Relaxed structures: WFe2Ni

In WFe2Ni, one Fe atom in 16 was replaced by Al, Mn or Co. All runs used one cell of 32 atoms, in which the atoms and the lattice relaxed.

WFe2Ni (P4/mmm), spin-polarized, relaxed in r2SCAN:
{"group": "P4/mmm", "cell": {"a": 3.6, "c": 3.66}, "sites": [["Fe", "2e", 0, 0.5, 0.5], ["Ni", "1c", 0.5, 0.5, 0], ["W", "1a", 0, 0, 0]]}

Al substituting for Fe in WFe2Ni (P4/mmm), 1 in 16, spin-polarized, relaxed in r2SCAN:
{"group": "Immm", "cell": {"a": 7.045, "b": 7.382, "c": 14.75}, "sites": [["Al", "2d", 0, 0.5, 0], ["Fe", "2a", 0, 0, 0], ["Fe", "2b", 0, 0.5, 0.5], ["Fe", "2c", 0, 0, 0.5], ["Fe", "4i", 0, 0, 0.2507], ["Fe", "4j", 0, 0.5, 0.2505], ["Fe", "8k", 0.25, 0.25, 0.25], ["Fe", "8n", 0.2491, 0.2427, 0], ["Ni", "8m", 0.2423, 0.5, 0.126], ["Ni", "8m", 0.2437, 0.5, 0.3742], ["W", "8l", 0, 0.2373, 0.1279], ["W", "8l", 0, 0.2441, 0.376]]}

Al substituting for Fe in WFe2Ni (P4/mmm), 1 in 16, spin-polarized, relaxed in PBEsol:
{"group": "Immm", "cell": {"a": 7.185, "b": 7.321, "c": 13.973}, "sites": [["Al", "2a", 0, 0, 0], ["Fe", "2b", 0, 0.5, 0.5], ["Fe", "2c", 0, 0, 0.5], ["Fe", "2d", 0, 0.5, 0], ["Fe", "4i", 0, 0, 0.2487], ["Fe", "4j", 0, 0.5, 0.2507], ["Fe", "8k", 0.25, 0.25, 0.25], ["Fe", "8n", 0.2493, 0.2552, 0], ["Ni", "8m", 0.2471, 0, 0.3737], ["Ni", "8m", 0.248, 0, 0.1258], ["W", "8l", 0, 0.2507, 0.3756], ["W", "8l", 0, 0.2609, 0.1302]]}

Mn substituting for Fe in WFe2Ni (P4/mmm), 1 in 16, spin-polarized, relaxed in r2SCAN:
{"group": "Immm", "cell": {"a": 7.179, "b": 7.25, "c": 14.622}, "sites": [["Fe", "2a", 0, 0, 0], ["Fe", "2b", 0, 0.5, 0.5], ["Fe", "2c", 0, 0, 0.5], ["Fe", "4i", 0, 0, 0.2494], ["Fe", "4j", 0, 0.5, 0.2494], ["Fe", "8k", 0.25, 0.25, 0.25], ["Fe", "8n", 0.248, 0.252, 0.5], ["Mn", "2d", 0, 0.5, 0], ["Ni", "8m", 0.2481, 0.5, 0.3749], ["Ni", "8m", 0.2496, 0.5, 0.1249], ["W", "8l", 0, 0.2477, 0.1244], ["W", "8l", 0, 0.2484, 0.375]]}

Mn substituting for Fe in WFe2Ni (P4/mmm), 1 in 16, spin-polarized, relaxed in PBEsol:
{"group": "Immm", "cell": {"a": 7.21, "b": 7.239, "c": 14.057}, "sites": [["Fe", "2a", 0, 0, 0], ["Fe", "2b", 0, 0.5, 0.5], ["Fe", "2c", 0, 0, 0.5], ["Fe", "4i", 0, 0, 0.2497], ["Fe", "4j", 0, 0.5, 0.2494], ["Fe", "8k", 0.25, 0.25, 0.25], ["Fe", "8n", 0.2488, 0.2514, 0.5], ["Mn", "2d", 0, 0.5, 0], ["Ni", "8m", 0.2492, 0.5, 0.3748], ["Ni", "8m", 0.2499, 0, 0.3749], ["W", "8l", 0, 0.2488, 0.1249], ["W", "8l", 0, 0.2498, 0.3748]]}

Co substituting for Fe in WFe2Ni (P4/mmm), 1 in 16, spin-polarized, relaxed in r2SCAN (doubtful):
{"group": "Immm", "cell": {"a": 7.168, "b": 7.27, "c": 14.581}, "sites": [["Co", "2a", 0, 0, 0], ["Fe", "2b", 0, 0.5, 0.5], ["Fe", "2c", 0, 0, 0.5], ["Fe", "2d", 0, 0.5, 0], ["Fe", "4i", 0, 0, 0.2498], ["Fe", "4j", 0, 0.5, 0.2501], ["Fe", "8k", 0.25, 0.25, 0.25], ["Fe", "8n", 0.2474, 0.2481, 0.5], ["Ni", "8l", 0, 0.25, 0.124], ["Ni", "8l", 0, 0.2505, 0.3748], ["W", "8m", 0.2489, 0, 0.1244], ["W", "8m", 0.2492, 0, 0.3755]]}

Co substituting for Fe in WFe2Ni (P4/mmm), 1 in 16, spin-polarized, relaxed in PBEsol:
{"group": "Immm", "cell": {"a": 7.218, "b": 7.226, "c": 14.01}, "sites": [["Co", "2a", 0, 0, 0], ["Fe", "2b", 0, 0.5, 0.5], ["Fe", "2c", 0, 0, 0.5], ["Fe", "2d", 0, 0.5, 0], ["Fe", "4i", 0, 0, 0.25], ["Fe", "4j", 0, 0.5, 0.2505], ["Fe", "8k", 0.25, 0.25, 0.25], ["Fe", "8n", 0.2499, 0.2504, 0], ["Ni", "8m", 0.2489, 0, 0.1245], ["Ni", "8m", 0.2499, 0.5, 0.1251], ["W", "8l", 0, 0.25, 0.3752], ["W", "8l", 0, 0.2508, 0.1257]]}
